Relaxed structures: HfTe3

In HfTe3, one Hf atom in 8 was replaced by V or W. All runs used one cell of 32 atoms, in which the atoms and the lattice relaxed.

HfTe3 (P21/m), relaxed in r2SCAN+rVV10:
{"group": "P2_1/m", "cell": {"a": 5.898, "b": 3.899, "c": 10.18, "beta": 97.88}, "sites": [["Hf", "2e", 0.211, 0.25, 0.3317], ["Te", "2e", 0.072, 0.25, 0.8297], ["Te", "2e", 0.2633, 0.75, 0.5512], ["Te", "2e", 0.4117, 0.75, 0.1652]]}

V substituting for Hf in HfTe3 (P21/m), 1 in 8, spin-polarized, relaxed in r2SCAN+rVV10:
32
Lattice="5.8861 7.7537 -0.0026 5.8861 -7.7537 -0.0026 -4.4748 0 -10.0901" pbc="T T T"
Te 3.581 0.944 -8.454
Te 3.581 4.871 -8.454
Te 3.553 -2.99 -8.374
Te 0.753 0.94 -8.399
Te -2.333 1.052 -8.372
Te 0.753 4.875 -8.399
Te 0.781 -2.994 -8.313
Te 6.667 1.056 -8.315
Hf 2.182 2.908 -6.773
V 2.189 -4.846 -6.662
Hf 2.184 -0.994 -6.725
Hf 8.07 -0.945 -6.727
Te 5.075 -4.846 -5.582
Te -0.771 -0.968 -5.574
Te 5.115 -0.971 -5.577
Te 5.143 2.908 -5.58
Te 2.183 -2.946 -4.557
Te 2.186 0.988 -4.551
Te 8.069 1.008 -4.56
Te 2.186 4.827 -4.551
Hf 5.104 -6.779 -3.353
Hf 5.104 -2.913 -3.353
Hf 5.127 0.972 -3.354
Hf 5.127 4.843 -3.354
Te 3.697 -4.846 -1.662
Te 6.559 -4.846 -1.727
Te 0.686 -0.969 -1.732
Te 3.686 -0.97 -1.682
Te 6.572 -0.97 -1.735
Te 9.572 -0.968 -1.685
Te 3.701 2.908 -1.673
Te 6.563 2.908 -1.718

V substituting for Hf in HfTe3 (P21/m), 1 in 8, spin-polarized, relaxed in rVV10:
32
Lattice="5.9956 7.8246 0.0162 5.9956 -7.8246 0.0162 -4.5903 0 -10.1895" pbc="T T T"
Te 0.742 0.946 -8.487
Te 3.664 0.946 -8.524
Te 0.742 4.922 -8.487
Te 3.664 4.922 -8.524
Te 0.773 -3.033 -8.399
Te 3.634 -3.034 -8.431
Te -2.361 1.078 -8.447
Te 6.768 1.077 -8.383
Hf 2.213 2.934 -6.853
V 2.209 -4.89 -6.758
Hf 2.21 -1.01 -6.799
Hf 2.21 6.878 -6.799
Te 5.156 -4.89 -5.607
Te -0.801 -0.977 -5.619
Te 5.194 -0.979 -5.602
Te 5.228 2.934 -5.609
Te 2.205 -2.999 -4.605
Te 2.206 0.994 -4.586
Te 8.2 1.043 -4.589
Te 2.206 4.875 -4.586
Hf 5.187 -6.84 -3.352
Hf 5.187 -2.941 -3.352
Hf 5.194 0.983 -3.355
Hf 5.194 4.885 -3.355
Te 6.659 -4.89 -1.683
Te 0.674 -0.983 -1.722
Te 3.729 -0.984 -1.663
Te 6.669 -0.973 -1.706
Te 3.738 2.934 -1.655
Te 6.66 2.934 -1.688
Te 3.735 -4.89 -1.646
Te 9.725 -0.972 -1.647

W substituting for Hf in HfTe3 (P21/m), 1 in 8, relaxed in r2SCAN+rVV10:
32
Lattice="5.8744 7.7574 -0.0027 5.8744 -7.7574 -0.0027 -4.4657 0 -10.0648" pbc="T T T"
Te 0.733 0.936 -8.397
Te 3.603 0.934 -8.431
Te 0.733 4.882 -8.397
Te 3.603 4.884 -8.431
Te 0.758 -3.009 -8.307
Te 3.578 -3.014 -8.325
Te -2.297 1.074 -8.322
Te 6.632 1.07 -8.309
Hf 2.18 2.909 -6.799
Hf 2.174 -0.995 -6.721
Hf 8.048 -0.945 -6.724
W 2.17 -4.848 -6.643
Te 5.01 -4.848 -5.557
Te -0.767 -0.969 -5.55
Te 5.107 -0.971 -5.553
Te 5.201 2.909 -5.562
Te 2.177 0.996 -4.564
Te 2.177 4.822 -4.564
Te 2.171 -2.962 -4.543
Te 8.046 1.023 -4.546
Hf 5.102 -6.785 -3.345
Hf 5.102 -2.911 -3.345
Hf 5.117 0.972 -3.347
Hf 5.117 4.846 -3.347
Te 3.678 -4.848 -1.658
Te 6.548 -4.848 -1.694
Te 0.687 -0.973 -1.709
Te 3.674 -0.974 -1.678
Te 6.561 -0.966 -1.712
Te 9.549 -0.965 -1.681
Te 3.685 2.909 -1.679
Te 6.548 2.909 -1.686

W substituting for Hf in HfTe3 (P21/m), 1 in 8, relaxed in rVV10:
32
Lattice="5.9861 7.8419 0.015 5.9861 -7.8419 0.015 -4.581 0 -10.191" pbc="T T T"
Te 0.74 0.946 -8.5
Te 3.666 0.945 -8.527
Te 0.74 4.935 -8.5
Te 3.666 4.937 -8.527
Te 0.767 -3.038 -8.416
Te 3.641 -3.042 -8.428
Te -2.345 1.082 -8.443
Te 6.753 1.077 -8.401
Hf 2.211 2.941 -6.876
Hf 2.205 -1.008 -6.801
Hf 2.205 6.889 -6.801
W 2.202 -4.901 -6.72
Te 5.099 -4.901 -5.604
Te -0.797 -0.979 -5.616
Te 5.189 -0.982 -5.601
Te 5.278 2.941 -5.61
Te 2.197 -2.987 -4.584
Te 2.202 1.007 -4.606
Te 8.183 1.026 -4.569
Te 2.202 4.875 -4.606
Hf 5.178 -6.859 -3.357
Hf 5.178 -2.943 -3.357
Hf 5.193 0.982 -3.36
Hf 5.193 4.899 -3.36
Te 3.722 -4.901 -1.652
Te 6.649 -4.901 -1.681
Te 0.673 -0.983 -1.712
Te 3.721 -0.982 -1.667
Te 6.659 -0.978 -1.697
Te 9.708 -0.978 -1.652
Te 3.729 2.941 -1.672
Te 6.65 2.941 -1.676
